Relaxed structures: MgNi2O5

In MgNi2O5, the spins of the Ni atoms were started parallel, alternating in sign from one plane of Ni to the next, or absent. Indices refer to the conventional cell of the ordered crystal (Cmcm). The atoms, the lattice and the sizes of the moments relaxed in each state.

MgNi2O5 (Cmcm), spins ferromagnetic, relaxed in PBEsol (Quantum ESPRESSO) (doubtful):
{"group": "Cmcm", "cell": {"a": 3.632, "b": 10.678, "c": 10.396}, "sites": [["Mg", "4c", 0, 0.0912, 0.75], ["Ni", "8f", 0, 0.2516, 0.0981], ["O", "4c", 0, 0.3403, 0.25], ["O", "8f", 0, 0.0904, 0.1822], ["O", "8f", 0, 0.2006, 0.5737]]}

MgNi2O5 (Cmcm), spins alternating (110) planes, relaxed in r2SCAN (VASP):
{"group": "Cmcm", "cell": {"a": 3.757, "b": 10.495, "c": 10.336}, "sites": [["Mg", "4c", 0, 0.4049, 0.25], ["Ni", "8f", 0, 0.2439, 0.598], ["O", "4c", 0, 0.1463, 0.75], ["O", "8f", 0, 0.2939, 0.0788], ["O", "8f", 0, 0.4075, 0.6826]]}

MgNi2O5 (Cmcm), spins alternating (110) planes, relaxed in PBEsol (Quantum ESPRESSO):
{"group": "Cmcm", "cell": {"a": 3.648, "b": 10.636, "c": 10.426}, "sites": [["Mg", "4c", 0, 0.0943, 0.75], ["Ni", "8f", 0, 0.2492, 0.0983], ["O", "4c", 0, 0.3385, 0.25], ["O", "8f", 0, 0.0883, 0.1824], ["O", "8f", 0, 0.2043, 0.5747]]}

MgNi2O5 (Cmcm), no spin, relaxed in r2SCAN (VASP):
{"group": "Cmcm", "cell": {"a": 3.63, "b": 10.615, "c": 10.358}, "sites": [["Mg", "4c", 0, 0.0917, 0.75], ["Ni", "8f", 0, 0.2521, 0.0975], ["O", "4c", 0, 0.3402, 0.25], ["O", "8f", 0, 0.0893, 0.182], ["O", "8f", 0, 0.2008, 0.5741]]}

MgNi2O5 (Cmcm), no spin, relaxed in PBEsol (Quantum ESPRESSO):
{"group": "Cmcm", "cell": {"a": 3.616, "b": 10.664, "c": 10.451}, "sites": [["Mg", "4c", 0, 0.0953, 0.75], ["Ni", "8f", 0, 0.2476, 0.0979], ["O", "4c", 0, 0.3346, 0.25], ["O", "8f", 0, 0.0874, 0.1831], ["O", "8f", 0, 0.2026, 0.5737]]}
